Relaxed structures: Ti5In4Ga

Films of Ti5In4Ga were cut with (110) or (101) faces. Each has the bulk's composition, and bare surfaces. Indices refer to the conventional cell of the ordered crystal (P4/mmm). The in-plane lattice was held at the bulk's, and all atoms relaxed.

The (110) surface of Ti5In4Ga (P4/mmm), 8.3 Å film, relaxed in r2SCAN:
40
Lattice="20.9526 0 0 0 4.1712 0 0 0 19.2044" pbc="T T F"
In 2.138 0 6.273
In 6.447 0 6.329
In 14.505 0 6.329
In 18.814 0 6.273
Ga 10.476 0 6.523
Ti 0 2.086 6.56
Ti 4.285 2.086 6.588
Ti 8.666 2.086 6.631
Ti 12.287 2.086 6.631
Ti 16.668 2.086 6.588
Ti 0 0 8.549
In 2.131 2.086 8.514
In 6.42 2.086 8.523
In 14.533 2.086 8.523
In 18.822 2.086 8.514
Ti 4.248 0 8.559
Ti 8.615 0 8.605
Ti 12.337 0 8.605
Ti 16.705 0 8.559
Ga 10.476 2.086 8.596
Ga 10.476 0 10.608
Ti 4.248 2.086 10.646
Ti 8.615 2.086 10.599
Ti 12.337 2.086 10.599
Ti 16.705 2.086 10.646
In 2.131 0 10.69
In 6.42 0 10.681
In 14.533 0 10.681
In 18.822 0 10.69
Ti 0 2.086 10.656
Ti 0 0 12.645
Ti 4.285 0 12.616
Ti 8.666 0 12.573
Ti 12.287 0 12.573
Ti 16.668 0 12.616
Ga 10.476 2.086 12.681
In 2.138 2.086 12.931
In 6.447 2.086 12.876
In 14.505 2.086 12.876
In 18.814 2.086 12.931

The (110) surface of Ti5In4Ga (P4/mmm), 8.3 Å film, relaxed in PBEsol:
40
Lattice="20.7499 0 0 0 4.1359 0 0 0 19.2044" pbc="T T F"
In 2.119 0 6.302
In 6.384 0 6.348
In 14.366 0 6.348
In 18.631 0 6.302
Ga 10.375 0 6.538
Ti 0 2.068 6.593
Ti 4.245 2.068 6.62
Ti 16.505 2.068 6.62
Ti 8.57 2.068 6.656
Ti 12.179 2.068 6.656
In 2.111 2.068 8.527
In 6.361 2.068 8.536
In 14.389 2.068 8.536
In 18.639 2.068 8.527
Ti 0 0 8.566
Ti 4.215 0 8.576
Ti 8.528 0 8.614
Ti 12.222 0 8.614
Ti 16.535 0 8.576
Ga 10.375 2.068 8.604
Ga 10.375 0 10.601
Ti 0 2.068 10.638
Ti 4.215 2.068 10.629
Ti 8.528 2.068 10.591
Ti 12.222 2.068 10.591
Ti 16.535 2.068 10.629
In 2.111 0 10.677
In 6.361 0 10.669
In 14.389 0 10.669
In 18.639 0 10.677
Ti 8.57 0 12.549
Ti 12.179 0 12.549
Ti 0 0 12.611
Ti 4.245 0 12.584
Ti 16.505 0 12.584
Ga 10.375 2.068 12.666
In 2.119 2.068 12.902
In 6.384 2.068 12.856
In 14.366 2.068 12.856
In 18.631 2.068 12.902

The (101) surface of Ti5In4Ga (P4/mmm), 11.6 Å film, relaxed in r2SCAN:
40
Lattice="21.1591 0 0 0 2.9495 0 0 0 24.0796" pbc="T T F"
In 2.037 1.475 6.563
Ti 11.781 0 6.78
Ti 16.463 0 7.203
In 6.121 1.475 7.178
Ga 9.818 1.475 7.715
Ti 21.027 0 7.811
In 14.055 1.475 7.869
Ti 3.901 0 8.401
In 18.589 1.475 8.512
Ti 7.96 0 9.006
Ti 11.641 0 9.365
In 1.634 1.475 9.597
Ti 16.12 0 9.783
In 5.693 1.475 10.217
Ti 20.404 0 10.593
Ga 9.649 1.475 10.625
In 13.744 1.475 10.909
Ti 3.411 0 11.464
In 18.044 1.475 11.554
Ti 7.691 0 11.922
Ti 11.407 0 12.158
In 1.054 1.475 12.526
Ti 15.687 0 12.616
In 5.354 1.475 13.17
Ti 19.853 0 13.487
Ga 9.449 1.475 13.455
In 13.405 1.475 13.863
Ti 2.978 0 14.296
In 17.464 1.475 14.483
Ti 7.457 0 14.714
Ti 11.138 0 15.074
In 0.509 1.475 15.568
Ti 15.196 0 15.679
In 5.043 1.475 16.211
Ti 19.23 0 16.268
Ga 9.28 1.475 16.364
Ti 2.635 0 16.876
In 12.977 1.475 16.902
Ti 7.317 0 17.299
In 17.061 1.475 17.517

The (101) surface of Ti5In4Ga (P4/mmm), 11.6 Å film, relaxed in PBEsol:
40
Lattice="20.955 0 0 0 2.9245 0 0 0 24.0796" pbc="T T F"
In 2.057 1.462 6.625
Ti 11.643 0 6.82
In 6.077 1.462 7.233
Ti 16.31 0 7.255
Ga 9.661 1.462 7.705
Ti 20.852 0 7.872
In 13.908 1.462 7.895
Ti 3.879 0 8.469
In 18.426 1.462 8.547
Ti 7.864 0 9.075
Ti 11.505 0 9.367
In 1.634 1.462 9.642
Ti 15.966 0 9.787
In 5.632 1.462 10.268
Ti 20.217 0 10.612
Ga 9.547 1.462 10.644
In 13.606 1.462 10.887
Ti 3.381 0 11.502
In 17.872 1.462 11.542
Ti 7.609 0 11.945
Ti 11.305 0 12.135
In 1.041 1.462 12.537
Ti 15.533 0 12.578
In 5.308 1.462 13.193
Ga 9.367 1.462 13.435
Ti 19.651 0 13.468
In 13.281 1.462 13.812
Ti 2.948 0 14.293
In 17.279 1.462 14.437
Ti 7.409 0 14.712
Ti 11.05 0 15.005
In 0.488 1.462 15.533
Ti 15.034 0 15.61
Ti 19.017 0 16.207
In 5.006 1.462 16.184
Ga 9.252 1.462 16.375
Ti 2.604 0 16.824
In 12.837 1.462 16.847
Ti 7.27 0 17.26
In 16.857 1.462 17.454
